Relaxed structures from a DFT study of Pb on Zn's site in ZnO (P63mc)

They can include metastable forms and reference structures, such as a clean host or a free molecule. Learned potentials proposed many of the starting structures, and made any amorphous part.

A periodic cell (O36PbZn35, charge +2), relaxed in r2SCAN:
72
Lattice="9.7064 0 0 4.8532 8.406 0 0 0 10.4233" pbc="T T T"
Zn 3.345 1.895 0.027
Zn 6.388 1.894 0.021
Zn 8.027 4.747 0.028
Zn 11.404 4.751 0.029
Zn 6.508 7.379 0.024
Zn 12.926 7.385 0.024
O 3.223 1.863 1.977
O 6.486 1.862 1.974
O 4.854 4.668 1.955
O 8.095 4.659 1.979
O 11.316 4.658 1.978
O 6.469 7.479 1.977
O 9.707 7.47 1.962
O 12.948 7.482 1.977
O 9.71 1.868 2.065
Zn 4.853 0.923 2.611
Zn 3.247 3.739 2.615
Zn 6.456 3.736 2.615
Zn 4.852 6.521 2.615
Zn 8.098 6.54 2.615
Zn 11.316 6.54 2.612
Zn 1.689 0.886 2.703
Zn 8.018 0.889 2.702
Zn 9.704 3.816 2.704
O 1.618 0.936 4.643
O 4.86 0.935 4.57
O 8.102 0.94 4.642
O 3.246 3.741 4.574
O 6.468 3.74 4.574
O 9.71 3.733 4.644
O 4.858 6.532 4.574
O 8.099 6.543 4.574
O 11.329 6.542 4.571
Zn 3.266 1.887 5.199
Zn 6.454 1.887 5.203
Zn 4.858 4.671 5.217
Zn 8.064 4.686 5.202
Zn 11.357 4.686 5.2
Zn 6.474 7.441 5.202
Zn 12.951 7.445 5.203
Zn 9.718 7.478 5.199
Zn 9.716 1.872 5.262
O 3.256 1.882 7.176
O 6.462 1.882 7.179
O 4.857 4.669 7.193
O 8.07 4.674 7.178
O 11.35 4.675 7.176
O 6.47 7.447 7.178
O 9.712 7.471 7.17
O 12.952 7.451 7.179
O 9.715 1.867 7.301
Zn 1.677 0.9 7.681
Zn 8.044 0.904 7.685
Zn 9.71 3.795 7.68
Zn 4.857 0.924 7.781
Zn 3.248 3.739 7.811
Zn 6.463 3.738 7.812
Zn 4.856 6.525 7.811
Zn 8.101 6.539 7.778
Zn 11.321 6.54 7.781
O 1.728 0.872 9.743
O 8.007 0.883 9.744
O 9.71 3.864 9.745
O 4.863 0.918 9.76
O 3.23 3.732 9.797
O 6.49 3.733 9.797
O 4.862 6.554 9.796
O 8.114 6.551 9.76
O 11.318 6.554 9.761
Pb 9.727 1.882 10.384
Zn 4.861 4.674 10.413
Zn 9.717 7.478 10.419

A periodic cell (O36PbZn35), relaxed in r2SCAN:
72
Lattice="9.7064 0 0 4.8532 8.406 0 0 0 10.4233" pbc="T T T"
Pb 9.717 1.865 0.092
O 3.222 1.861 1.96
O 6.479 1.862 1.959
O 4.854 4.671 1.958
O 8.099 4.664 1.961
O 11.311 4.662 1.96
O 6.473 7.482 1.961
O 9.707 7.473 1.954
O 12.94 7.483 1.959
O 9.703 1.863 2.489
Zn 4.85 0.931 2.573
Zn 3.233 3.735 2.574
Zn 6.47 3.734 2.577
Zn 4.851 6.539 2.575
Zn 8.091 6.537 2.574
Zn 11.319 6.536 2.572
Zn 1.675 0.894 2.708
Zn 8.021 0.895 2.708
Zn 9.702 3.8 2.706
O 4.852 0.928 4.541
O 3.247 3.744 4.544
O 6.461 3.741 4.547
O 4.852 6.528 4.545
O 8.097 6.543 4.544
O 11.317 6.542 4.541
O 1.662 0.909 4.671
O 8.046 0.909 4.673
O 9.707 3.788 4.67
Zn 9.709 1.869 5.142
Zn 3.271 1.892 5.199
Zn 6.435 1.888 5.202
Zn 4.856 4.672 5.205
Zn 8.054 4.692 5.2
Zn 11.36 4.692 5.199
Zn 6.472 7.43 5.2
Zn 12.94 7.432 5.201
Zn 9.71 7.476 5.196
O 3.267 1.894 7.159
O 6.434 1.885 7.163
O 9.709 1.869 7.16
O 4.851 4.669 7.178
O 8.046 4.681 7.162
O 11.361 4.685 7.159
O 6.46 7.428 7.161
O 12.939 7.432 7.162
O 9.7 7.468 7.169
Zn 1.649 0.915 7.68
Zn 8.061 0.918 7.684
Zn 9.705 3.77 7.68
Zn 4.845 0.924 7.811
Zn 3.238 3.738 7.817
Zn 6.457 3.731 7.817
Zn 4.843 6.53 7.817
Zn 8.085 6.535 7.814
Zn 11.312 6.537 7.812
O 1.841 0.816 9.631
O 7.888 0.82 9.639
O 9.715 3.976 9.633
O 4.858 0.923 9.778
O 3.245 3.74 9.796
O 6.476 3.737 9.795
O 4.857 6.543 9.796
O 8.099 6.54 9.781
O 11.318 6.544 9.778
Zn 3.285 1.874 10.41
Zn 6.434 1.871 10.407
Zn 4.865 4.677 10.412
Zn 8.079 4.702 10.408
Zn 11.353 4.706 10.408
Zn 6.497 7.444 10.408
Zn 12.925 7.44 10.407
Zn 9.709 7.472 10.402

A periodic cell (O36PbZn35, charge +1, atomic moments summing to 0.9 μB), relaxed in r2SCAN:
72
Lattice="9.7064 0 0 4.8532 8.406 0 0 0 10.4233" pbc="T T T"
Pb 9.72 1.88 0.019
O 3.218 1.861 1.959
O 6.478 1.861 1.96
O 4.851 4.669 1.957
O 8.091 4.661 1.963
O 11.311 4.659 1.959
O 6.466 7.478 1.963
O 9.704 7.47 1.955
O 12.941 7.481 1.96
O 9.701 1.863 2.241
Zn 4.847 0.927 2.585
Zn 3.235 3.734 2.589
Zn 6.46 3.732 2.594
Zn 4.846 6.53 2.594
Zn 8.089 6.537 2.589
Zn 11.316 6.535 2.586
Zn 1.678 0.889 2.698
Zn 8.014 0.89 2.7
Zn 9.699 3.809 2.697
O 1.632 0.924 4.648
O 4.853 0.931 4.55
O 8.075 0.927 4.65
O 3.244 3.741 4.555
O 6.463 3.739 4.559
O 9.704 3.753 4.647
O 4.853 6.53 4.56
O 8.096 6.542 4.555
O 11.322 6.54 4.551
Zn 3.264 1.886 5.196
Zn 6.441 1.885 5.2
Zn 9.709 1.87 5.213
Zn 4.855 4.672 5.21
Zn 8.057 4.688 5.199
Zn 11.354 4.686 5.195
Zn 6.472 7.436 5.2
Zn 12.943 7.44 5.201
Zn 9.713 7.476 5.192
O 3.258 1.887 7.163
O 6.45 1.881 7.167
O 9.711 1.87 7.227
O 4.852 4.669 7.184
O 8.058 4.675 7.167
O 11.353 4.679 7.162
O 6.462 7.442 7.168
O 12.944 7.446 7.168
O 9.704 7.469 7.162
Zn 1.66 0.911 7.686
Zn 8.055 0.914 7.692
Zn 9.709 3.784 7.686
Zn 4.85 0.923 7.788
Zn 3.24 3.738 7.809
Zn 6.459 3.733 7.811
Zn 4.846 6.528 7.811
Zn 8.092 6.538 7.788
Zn 11.316 6.538 7.788
O 1.783 0.838 9.686
O 7.953 0.856 9.693
O 9.707 3.925 9.686
O 4.862 0.919 9.76
O 3.233 3.735 9.792
O 6.478 3.735 9.793
O 4.856 6.545 9.793
O 8.107 6.548 9.761
O 11.316 6.552 9.76
Zn 3.312 1.879 10.418
Zn 6.414 1.879 10.418
Zn 4.858 4.673 10.412
Zn 8.05 4.726 10.421
Zn 11.37 4.73 10.417
Zn 6.501 7.409 10.421
Zn 12.922 7.418 10.418
Zn 9.713 7.475 10.408

A periodic cell (O70PbZn69, charge +2), relaxed in r2SCAN:
140
Lattice="9.7064 5.604 -5.2116 3.2355 11.208 5.2116 11.3242 -2.802 5.2116" pbc="T T T"
O 8.098 4.673 -3.243
O 11.318 4.682 -3.227
O 9.7 7.467 -3.158
Zn 6.469 3.726 -2.606
Zn 9.711 3.733 -2.581
Zn 8.005 6.488 -2.533
Zn 11.393 6.5 -2.519
O 1.735 0.863 -0.659
O 6.471 3.739 -0.635
O 9.703 3.75 -0.614
O 12.926 3.745 -0.622
O 16.134 3.72 -0.648
O 8.091 6.538 -0.597
O 11.331 6.546 -0.583
O 14.56 6.551 -0.62
O 9.717 9.34 -0.584
O 12.95 9.344 -0.605
O 11.337 12.133 -0.621
Zn 3.366 1.896 0.028
Zn 6.494 1.878 0.004
Zn 9.696 1.883 0
Zn 12.955 1.882 -0.002
Zn 4.868 4.677 0.001
Zn 8.081 4.662 0.026
Zn 11.318 4.669 0.031
Zn 14.534 4.686 -0.003
Zn 17.661 4.695 0.016
Zn 6.462 7.467 0.024
Zn 9.706 7.471 0.038
Zn 12.955 7.487 0.04
Zn 16.165 7.492 0.022
Zn 8.085 10.268 0.031
Zn 11.344 10.276 0.04
Zn 14.566 10.277 0.042
Zn 12.953 13.053 0.021
O 4.835 -0.921 1.981
O 3.22 1.874 1.981
O 6.458 1.88 1.981
O 9.678 1.89 1.987
O 12.967 1.888 1.983
O 16.191 1.873 1.97
O 1.616 4.652 1.981
O 4.843 4.663 1.973
O 8.072 4.671 1.992
O 11.322 4.673 1.999
O 14.569 4.68 1.971
O 17.803 4.674 1.97
O 6.464 7.457 1.99
O 9.704 7.47 2.002
O 12.95 7.483 2.009
O 16.191 7.478 1.996
O 19.422 7.458 1.984
O 8.091 10.269 1.998
O 11.338 10.274 2.009
O 14.565 10.277 2.018
O 17.793 10.267 1.996
O 9.72 13.078 1.97
O 12.954 13.083 1.995
O 16.172 13.075 1.996
Zn 11.321 1.01 2.492
Zn 4.858 0.94 2.619
Zn 8.066 0.949 2.612
Zn 14.579 0.943 2.6
Zn 3.246 3.741 2.643
Zn 6.457 3.744 2.626
Zn 16.168 3.736 2.606
Zn 9.693 3.762 2.614
Zn 12.951 3.761 2.603
Zn 4.855 6.52 2.626
Zn 8.085 6.535 2.615
Zn 11.329 6.545 2.613
Zn 14.568 6.542 2.609
Zn 17.796 6.54 2.63
Zn 6.488 9.315 2.615
Zn 9.716 9.339 2.613
Zn 16.18 9.342 2.642
Zn 19.409 9.346 2.618
Zn 8.116 12.136 2.603
Zn 11.332 12.146 2.609
Zn 14.563 12.142 2.643
Zn 17.793 12.139 2.61
Zn 16.182 14.934 2.618
Zn 21.033 6.613 2.693
Zn 12.951 9.345 2.651
O 9.59 -1.936 4.545
O 8.095 0.934 4.597
O 14.553 0.926 4.583
O 11.323 1.068 4.554
O 6.47 3.743 4.601
O 16.181 3.732 4.577
O 9.702 3.78 4.59
O 12.949 3.773 4.579
O 4.86 6.532 4.6
O 8.095 6.541 4.59
O 14.57 6.539 4.586
O 17.806 6.526 4.597
O 11.332 6.551 4.59
O 3.241 9.343 4.594
O 6.508 9.314 4.589
O 9.723 9.338 4.59
O 16.178 9.339 4.634
O 19.415 9.32 4.588
O 12.962 9.351 4.641
O 8.126 12.126 4.579
O 11.331 12.149 4.586
O 14.56 12.141 4.636
O 17.787 12.135 4.587
O 20.999 12.111 4.563
Pb 11.318 -0.943 5.161
Zn 9.62 1.97 5.245
Zn 13.036 1.963 5.24
Zn 8.071 4.694 5.231
Zn 11.329 4.696 5.217
Zn 14.581 4.684 5.215
Zn 6.484 7.444 5.231
Zn 9.709 7.472 5.207
Zn 12.953 7.464 5.201
Zn 16.185 7.454 5.209
Zn 4.899 10.147 5.245
Zn 21.034 10.242 5.208
Zn 8.116 10.262 5.218
Zn 11.323 10.287 5.202
Zn 17.816 10.275 5.208
Zn 22.606 12.945 5.227
Zn 19.4 13.065 5.203
Zn 14.574 10.28 5.254
O 11.328 4.646 7.192
O 14.566 4.652 7.192
O 12.946 7.44 7.192
O 16.184 7.436 7.197
O 9.701 7.468 7.187
O 11.298 10.292 7.192
O 17.825 10.284 7.194
O 14.566 10.277 7.324
Zn 12.884 9.306 7.696
Zn 16.242 9.298 7.705
Zn 12.951 3.735 7.829
Zn 11.309 6.518 7.793
Zn 14.563 6.51 7.822
Zn 9.682 9.334 7.794

A periodic cell (O70PbZn69), relaxed in r2SCAN:
140
Lattice="9.7064 5.604 -5.2116 3.2355 11.208 5.2116 11.3242 -2.802 5.2116" pbc="T T T"
O 8.082 4.678 -3.248
O 11.324 4.683 -3.243
O 9.702 7.468 -2.741
Zn 6.469 3.729 -2.612
Zn 9.705 3.752 -2.616
Zn 8.02 6.498 -2.497
Zn 11.384 6.501 -2.495
O 6.468 3.732 -0.636
O 12.92 3.739 -0.645
O 16.109 3.728 -0.649
O 9.699 3.752 -0.64
O 14.566 6.547 -0.636
O 12.94 9.339 -0.634
O 11.336 12.143 -0.636
O 8.044 6.512 -0.534
O 11.371 6.518 -0.53
O 9.712 9.392 -0.531
Zn 9.705 7.472 -0.059
Zn 3.324 1.865 -0.004
Zn 6.506 1.873 0.006
Zn 9.71 1.885 -0.028
Zn 12.962 1.874 -0.032
Zn 8.079 4.645 0.033
Zn 11.316 4.648 0.037
Zn 4.862 4.674 -0.003
Zn 14.522 4.683 -0.008
Zn 17.709 4.656 -0.013
Zn 6.444 7.477 0.034
Zn 12.97 7.489 0.034
Zn 16.183 7.472 -0.008
Zn 8.065 10.279 0.036
Zn 11.352 10.29 0.033
Zn 14.551 10.269 0.005
Zn 12.946 13.08 -0.009
O 9.683 1.88 1.942
O 12.975 1.885 1.94
O 4.84 -0.932 1.964
O 3.227 1.859 1.972
O 6.469 1.871 1.983
O 16.187 1.874 1.968
O 1.606 4.666 1.972
O 4.841 4.663 1.975
O 8.075 4.659 2.002
O 11.32 4.656 2.005
O 14.562 4.676 1.966
O 17.798 4.66 1.966
O 6.453 7.468 2.003
O 9.703 7.471 1.951
O 12.955 7.479 2.005
O 16.192 7.47 1.972
O 19.424 7.465 1.97
O 8.074 10.279 2.005
O 11.336 10.283 2.004
O 14.557 10.274 1.984
O 17.788 10.274 1.976
O 9.712 13.077 1.965
O 12.947 13.091 1.971
O 16.174 13.071 1.977
Zn 11.33 0.977 2.513
Zn 4.857 0.929 2.598
Zn 8.09 0.932 2.596
Zn 14.57 0.94 2.599
Zn 3.224 3.729 2.599
Zn 6.455 3.734 2.616
Zn 9.698 3.73 2.616
Zn 12.951 3.74 2.607
Zn 16.169 3.738 2.6
Zn 4.843 6.526 2.616
Zn 8.093 6.542 2.586
Zn 11.313 6.543 2.584
Zn 14.572 6.535 2.6
Zn 17.808 6.529 2.598
Zn 6.461 9.337 2.616
Zn 9.705 9.329 2.584
Zn 12.944 9.342 2.628
Zn 16.177 9.338 2.604
Zn 19.405 9.341 2.594
Zn 8.096 12.149 2.607
Zn 14.557 12.144 2.604
Zn 17.801 12.145 2.584
Zn 11.327 12.155 2.599
Zn 16.175 14.936 2.594
Zn 21.03 6.606 2.715
O 9.472 -2.005 4.452
O 11.333 1.205 4.458
O 5.095 12.012 4.457
O 8.096 0.925 4.58
O 14.562 0.934 4.582
O 6.461 3.736 4.592
O 16.172 3.734 4.576
O 9.683 3.783 4.586
O 12.968 3.795 4.579
O 4.849 6.529 4.591
O 8.093 6.54 4.57
O 11.323 6.544 4.564
O 14.576 6.547 4.568
O 17.805 6.524 4.573
O 3.231 9.349 4.579
O 6.5 9.295 4.587
O 9.711 9.336 4.564
O 12.951 9.345 4.604
O 16.184 9.345 4.584
O 19.406 9.321 4.566
O 8.155 12.134 4.579
O 14.566 12.146 4.584
O 17.8 12.146 4.554
O 20.987 12.088 4.562
O 11.341 12.151 4.567
Zn 9.675 1.93 5.206
Zn 12.985 1.944 5.207
Zn 8.068 4.69 5.211
Zn 11.321 4.68 5.196
Zn 14.582 4.696 5.217
Zn 6.478 7.443 5.213
Zn 9.708 7.473 5.194
Zn 12.947 7.459 5.179
Zn 16.192 7.469 5.183
Zn 4.891 10.214 5.205
Zn 21.024 10.236 5.202
Zn 8.096 10.266 5.196
Zn 11.316 10.285 5.18
Zn 14.57 10.28 5.209
Zn 17.811 10.29 5.178
Zn 22.593 13.007 5.197
Zn 19.409 13.076 5.197
Pb 11.322 -0.939 5.293
O 11.319 4.657 7.176
O 14.56 4.666 7.194
O 12.939 7.438 7.151
O 16.175 7.447 7.153
O 9.708 7.474 7.171
O 11.292 10.29 7.152
O 14.56 10.276 7.203
O 17.826 10.296 7.151
Zn 12.902 9.317 7.717
Zn 16.218 9.325 7.724
Zn 12.939 3.74 7.808
Zn 11.317 6.528 7.797
Zn 14.558 6.54 7.807
Zn 9.694 9.339 7.798

A periodic cell (O70PbZn69, charge +1, atomic moments summing to 0.9 μB), relaxed in r2SCAN:
140
Lattice="9.7064 5.604 -5.2116 3.2355 11.208 5.2116 11.3242 -2.802 5.2116" pbc="T T T"
O 8.093 4.678 -3.238
O 11.322 4.682 -3.234
O 9.706 7.471 -2.984
Zn 6.47 3.728 -2.608
Zn 9.71 3.742 -2.59
Zn 8.02 6.498 -2.511
Zn 11.392 6.501 -2.508
O 1.803 0.824 -0.706
O 19.231 3.63 -0.704
O 6.47 3.737 -0.634
O 12.925 3.746 -0.632
O 16.126 3.729 -0.644
O 9.702 3.754 -0.622
O 8.08 6.533 -0.566
O 11.346 6.538 -0.561
O 14.563 6.552 -0.629
O 12.949 9.344 -0.621
O 9.717 9.358 -0.563
O 11.34 12.136 -0.629
Zn 3.343 1.877 0.005
Zn 6.502 1.876 0.004
Zn 9.706 1.885 -0.012
Zn 12.961 1.882 -0.015
Zn 4.864 4.675 -0.001
Zn 8.08 4.656 0.029
Zn 11.319 4.663 0.034
Zn 14.531 4.688 -0.005
Zn 17.688 4.682 0.007
Zn 6.455 7.47 0.029
Zn 9.711 7.474 0.02
Zn 12.964 7.491 0.035
Zn 16.172 7.486 0.014
Zn 8.08 10.273 0.033
Zn 11.352 10.283 0.035
Zn 14.561 10.274 0.034
Zn 12.953 13.063 0.015
O 4.839 -0.926 1.974
O 3.225 1.867 1.972
O 6.465 1.876 1.982
O 9.683 1.885 1.967
O 12.968 1.885 1.964
O 16.189 1.874 1.971
O 1.613 4.659 1.972
O 4.843 4.663 1.974
O 8.072 4.666 1.997
O 11.321 4.666 2.002
O 14.566 4.678 1.97
O 17.804 4.668 1.974
O 6.459 7.46 1.996
O 9.705 7.471 1.995
O 12.952 7.48 2.005
O 16.192 7.475 1.99
O 19.422 7.463 1.978
O 8.084 10.273 2.001
O 11.335 10.279 2.004
O 14.56 10.275 2.01
O 17.79 10.27 1.991
O 9.717 13.078 1.969
O 12.952 13.087 1.99
O 16.172 13.072 1.991
Zn 11.325 0.99 2.509
Zn 4.859 0.935 2.606
Zn 8.078 0.942 2.606
Zn 14.573 0.941 2.596
Zn 3.237 3.735 2.619
Zn 6.456 3.739 2.624
Zn 9.694 3.748 2.615
Zn 16.169 3.737 2.604
Zn 12.95 3.751 2.605
Zn 4.849 6.522 2.624
Zn 8.086 6.536 2.609
Zn 11.327 6.542 2.608
Zn 14.57 6.54 2.606
Zn 17.802 6.536 2.621
Zn 6.475 9.322 2.615
Zn 9.712 9.34 2.608
Zn 12.944 9.341 2.64
Zn 16.177 9.34 2.632
Zn 19.407 9.345 2.608
Zn 8.106 12.142 2.604
Zn 14.561 12.142 2.633
Zn 17.797 12.141 2.601
Zn 11.331 12.15 2.606
Zn 16.18 14.934 2.608
Zn 21.033 6.614 2.702
O 11.323 1.145 4.507
O 8.092 0.936 4.591
O 14.557 0.93 4.581
O 6.465 3.741 4.6
O 16.178 3.733 4.578
O 9.691 3.786 4.588
O 12.96 3.785 4.579
O 4.856 6.529 4.599
O 8.095 6.541 4.586
O 11.33 6.547 4.585
O 14.575 6.546 4.579
O 17.808 6.525 4.589
O 3.238 9.341 4.591
O 6.506 9.3 4.588
O 9.719 9.339 4.584
O 12.956 9.348 4.622
O 16.183 9.344 4.616
O 19.414 9.32 4.58
O 8.142 12.131 4.578
O 14.566 12.144 4.617
O 17.796 12.143 4.575
O 20.998 12.101 4.567
O 11.339 12.151 4.579
Pb 11.321 -0.932 5.211
Zn 9.647 1.956 5.225
Zn 13.005 1.954 5.217
Zn 8.068 4.694 5.226
Zn 11.326 4.687 5.208
Zn 14.583 4.692 5.216
Zn 6.482 7.441 5.227
Zn 9.711 7.474 5.204
Zn 12.953 7.463 5.196
Zn 16.192 7.463 5.2
Zn 4.899 10.176 5.224
Zn 21.033 10.24 5.206
Zn 8.105 10.264 5.208
Zn 11.322 10.288 5.196
Zn 14.57 10.279 5.232
Zn 17.818 10.283 5.196
Zn 22.605 12.976 5.219
Zn 19.408 13.073 5.202
O 11.324 4.652 7.186
O 14.565 4.66 7.194
O 12.944 7.442 7.177
O 16.18 7.443 7.179
O 9.705 7.471 7.184
O 11.299 10.291 7.177
O 17.823 10.288 7.175
O 14.562 10.275 7.252
Zn 12.894 9.312 7.716
Zn 16.227 9.312 7.719
Zn 12.947 3.738 7.818
Zn 11.314 6.523 7.799
Zn 14.561 6.524 7.817
Zn 9.689 9.337 7.799

A periodic cell (O36PbZn35, charge +2), relaxed in HSE06:
72
Lattice="9.7064 0 0 4.8532 8.406 0 0 0 10.4233" pbc="T T T"
Zn 3.341 1.899 0.024
Zn 6.387 1.9 0.022
Zn 8.023 4.742 0.023
Zn 11.405 4.745 0.024
Zn 6.502 7.376 0.022
Zn 12.93 7.38 0.022
Zn 9.716 7.476 0.001
O 3.226 1.864 1.973
O 6.486 1.865 1.973
O 9.711 1.868 2.029
O 4.854 4.668 1.95
O 8.098 4.659 1.974
O 11.318 4.66 1.973
O 6.469 7.481 1.974
O 9.709 7.47 1.967
O 12.949 7.482 1.973
Zn 4.856 0.924 2.611
Zn 3.248 3.74 2.611
Zn 6.459 3.741 2.611
Zn 4.854 6.521 2.611
Zn 8.098 6.54 2.612
Zn 11.32 6.541 2.611
Zn 1.692 0.889 2.696
Zn 8.019 0.891 2.696
Zn 9.707 3.818 2.697
O 1.617 0.939 4.638
O 4.861 0.935 4.572
O 8.103 0.94 4.636
O 3.245 3.74 4.573
O 6.472 3.74 4.573
O 9.713 3.73 4.638
O 4.86 6.534 4.574
O 8.096 6.54 4.572
O 11.33 6.541 4.572
Zn 3.266 1.886 5.202
Zn 6.456 1.887 5.203
Zn 4.859 4.671 5.212
Zn 8.069 4.684 5.203
Zn 11.357 4.685 5.203
Zn 6.475 7.445 5.203
Zn 12.952 7.447 5.203
Zn 9.713 7.474 5.197
Zn 9.714 1.87 5.259
O 3.254 1.877 7.182
O 6.462 1.878 7.183
O 4.856 4.668 7.191
O 8.075 4.676 7.182
O 11.345 4.677 7.182
O 6.473 7.452 7.183
O 9.711 7.471 7.173
O 12.949 7.453 7.183
O 9.712 1.868 7.305
Zn 1.674 0.902 7.685
Zn 8.043 0.904 7.687
Zn 9.71 3.796 7.684
Zn 4.858 0.923 7.789
Zn 3.247 3.739 7.804
Zn 6.465 3.74 7.804
Zn 4.857 6.525 7.804
Zn 8.102 6.542 7.787
Zn 11.32 6.542 7.788
O 1.704 0.885 9.762
O 4.863 0.921 9.773
O 8.023 0.893 9.761
O 3.229 3.73 9.793
O 6.489 3.733 9.793
O 9.71 3.833 9.762
O 8.111 6.549 9.772
O 4.861 6.551 9.793
O 11.32 6.551 9.773
Pb 9.722 1.878 10.384
Zn 4.859 4.671 10.406

A periodic cell (O36PbZn35, charge +1, net moment 1 μB), relaxed in HSE06:
72
Lattice="9.7064 0 0 4.8532 8.406 0 0 0 10.4233" pbc="T T T"
Pb 9.713 1.877 0.016
Zn 8.044 4.722 0
Zn 6.495 7.406 -0.001
O 3.224 1.861 1.963
O 6.477 1.862 1.964
O 4.85 4.667 1.95
O 8.094 4.662 1.966
O 11.314 4.662 1.964
O 6.467 7.479 1.966
O 9.704 7.469 1.955
O 12.941 7.479 1.964
O 9.705 1.867 2.205
Zn 4.851 0.925 2.591
Zn 3.237 3.736 2.591
Zn 6.461 3.736 2.592
Zn 4.849 6.528 2.592
Zn 8.09 6.538 2.592
Zn 11.317 6.539 2.591
Zn 1.679 0.894 2.693
Zn 8.022 0.895 2.691
Zn 9.703 3.808 2.693
O 1.631 0.928 4.642
O 4.855 0.932 4.557
O 8.079 0.929 4.64
O 3.242 3.74 4.558
O 6.466 3.74 4.559
O 9.708 3.751 4.643
O 4.854 6.532 4.559
O 8.091 6.54 4.558
O 11.323 6.541 4.557
Zn 3.264 1.886 5.197
Zn 6.448 1.885 5.197
Zn 9.708 1.869 5.209
Zn 4.854 4.671 5.2
Zn 8.063 4.685 5.197
Zn 11.354 4.686 5.197
Zn 6.471 7.443 5.197
Zn 12.945 7.444 5.198
Zn 9.708 7.473 5.187
O 3.255 1.881 7.167
O 6.451 1.881 7.168
O 9.706 1.867 7.225
O 4.852 4.668 7.177
O 8.064 4.678 7.168
O 11.345 4.679 7.168
O 6.467 7.445 7.167
O 12.944 7.447 7.168
O 9.705 7.47 7.163
Zn 1.655 0.909 7.689
Zn 8.051 0.911 7.694
Zn 9.704 3.779 7.69
Zn 4.853 0.924 7.792
Zn 3.241 3.738 7.802
Zn 6.462 3.738 7.803
Zn 4.852 6.528 7.803
Zn 8.093 6.539 7.792
Zn 11.316 6.541 7.792
O 1.767 0.847 9.7
O 7.96 0.859 9.706
O 9.707 3.907 9.701
O 4.859 0.921 9.768
O 3.232 3.733 9.788
O 6.476 3.734 9.787
O 4.855 6.543 9.788
O 8.101 6.544 9.769
O 11.317 6.548 9.768
Zn 3.31 1.882 10.421
Zn 6.41 1.883 10.421
Zn 4.855 4.671 10.403
Zn 11.373 4.727 10.422
Zn 12.924 7.412 10.421
Zn 9.709 7.473 10.406

A periodic cell (O36PbZn35), relaxed in HSE06:
72
Lattice="9.7064 0 0 4.8532 8.406 0 0 0 10.4233" pbc="T T T"
Pb 9.712 1.865 0.106
O 9.705 7.47 1.95
O 3.224 1.86 1.959
O 6.48 1.859 1.959
O 4.853 4.67 1.957
O 8.101 4.663 1.963
O 11.312 4.664 1.96
O 6.472 7.485 1.962
O 12.939 7.484 1.959
O 9.707 1.867 2.48
Zn 4.852 0.928 2.576
Zn 3.233 3.734 2.578
Zn 6.471 3.732 2.58
Zn 4.851 6.54 2.579
Zn 8.09 6.537 2.578
Zn 11.319 6.538 2.577
Zn 1.673 0.901 2.712
Zn 8.033 0.901 2.709
Zn 9.706 3.798 2.713
O 4.854 0.929 4.545
O 3.246 3.743 4.55
O 8.093 6.541 4.547
O 11.32 6.543 4.546
O 6.463 3.742 4.551
O 4.854 6.53 4.551
O 1.665 0.91 4.677
O 8.044 0.909 4.673
O 9.709 3.791 4.678
Zn 9.708 1.869 5.131
Zn 3.274 1.89 5.2
Zn 6.437 1.888 5.201
Zn 4.855 4.672 5.201
Zn 8.056 4.692 5.203
Zn 11.361 4.694 5.202
Zn 6.473 7.434 5.202
Zn 12.942 7.434 5.201
Zn 9.707 7.473 5.186
O 3.265 1.89 7.161
O 6.437 1.889 7.162
O 9.703 1.865 7.158
O 4.852 4.669 7.177
O 8.053 4.683 7.164
O 11.357 4.684 7.163
O 6.465 7.432 7.163
O 12.944 7.432 7.162
O 9.703 7.47 7.162
Zn 1.642 0.917 7.681
Zn 8.059 0.916 7.681
Zn 9.704 3.763 7.683
Zn 4.85 0.925 7.807
Zn 3.239 3.738 7.812
Zn 6.463 3.736 7.811
Zn 4.851 6.531 7.812
Zn 8.09 6.538 7.809
Zn 11.316 6.54 7.807
O 1.811 0.828 9.639
O 7.908 0.831 9.642
O 9.712 3.948 9.642
O 4.856 0.923 9.775
O 3.238 3.737 9.795
O 6.475 3.735 9.794
O 4.854 6.543 9.795
O 8.096 6.539 9.779
O 11.317 6.544 9.776
Zn 3.279 1.866 10.402
Zn 6.436 1.863 10.402
Zn 4.858 4.673 10.406
Zn 8.079 4.701 10.405
Zn 11.343 4.707 10.403
Zn 6.496 7.446 10.404
Zn 12.92 7.445 10.401
Zn 9.706 7.471 10.394

A periodic cell (O36PbZn35, charge +2), relaxed in DD-RSH-CAM:
72
Lattice="9.7064 0 0 4.8532 8.406 0 0 0 10.4233" pbc="T T T"
Zn 3.332 1.895 0.021
Zn 6.39 1.896 0.02
Zn 8.028 4.737 0.021
Zn 11.398 4.737 0.021
Zn 6.5 7.383 0.021
Zn 12.928 7.385 0.02
Zn 9.715 7.475 0.002
O 3.227 1.865 1.974
O 6.487 1.865 1.975
O 9.711 1.868 2.016
O 4.856 4.669 1.955
O 8.099 4.66 1.975
O 11.32 4.66 1.975
O 6.47 7.482 1.975
O 9.71 7.471 1.97
O 12.95 7.482 1.975
Zn 4.857 0.926 2.609
Zn 3.249 3.74 2.612
Zn 6.463 3.741 2.612
Zn 4.856 6.524 2.612
Zn 8.099 6.541 2.61
Zn 11.321 6.541 2.609
Zn 1.693 0.891 2.691
Zn 8.021 0.892 2.69
Zn 9.709 3.818 2.691
O 1.619 0.938 4.635
O 4.86 0.935 4.572
O 8.1 0.939 4.633
O 3.246 3.74 4.576
O 6.472 3.74 4.576
O 9.712 3.732 4.634
O 4.859 6.534 4.577
O 8.097 6.541 4.573
O 11.33 6.54 4.572
Zn 3.265 1.885 5.203
Zn 6.455 1.885 5.204
Zn 9.713 1.87 5.247
Zn 4.859 4.671 5.212
Zn 8.07 4.685 5.203
Zn 11.356 4.684 5.203
Zn 6.476 7.446 5.203
Zn 12.951 7.447 5.204
Zn 9.714 7.475 5.199
O 3.253 1.878 7.184
O 6.463 1.878 7.185
O 4.857 4.669 7.194
O 8.076 4.676 7.184
O 11.344 4.676 7.184
O 6.473 7.454 7.184
O 9.711 7.472 7.177
O 12.949 7.455 7.185
O 9.712 1.868 7.294
Zn 1.67 0.905 7.684
Zn 8.046 0.906 7.687
Zn 9.71 3.791 7.684
Zn 4.858 0.924 7.788
Zn 3.247 3.74 7.802
Zn 6.466 3.74 7.802
Zn 4.857 6.527 7.802
Zn 8.101 6.542 7.787
Zn 11.32 6.542 7.788
O 1.678 0.899 9.767
O 4.861 0.922 9.775
O 8.046 0.906 9.769
O 3.229 3.73 9.795
O 6.489 3.731 9.795
O 9.709 3.804 9.767
O 8.108 6.547 9.775
O 11.319 6.548 9.775
O 4.86 6.552 9.795
Pb 9.722 1.878 10.39
Zn 4.859 4.671 10.408
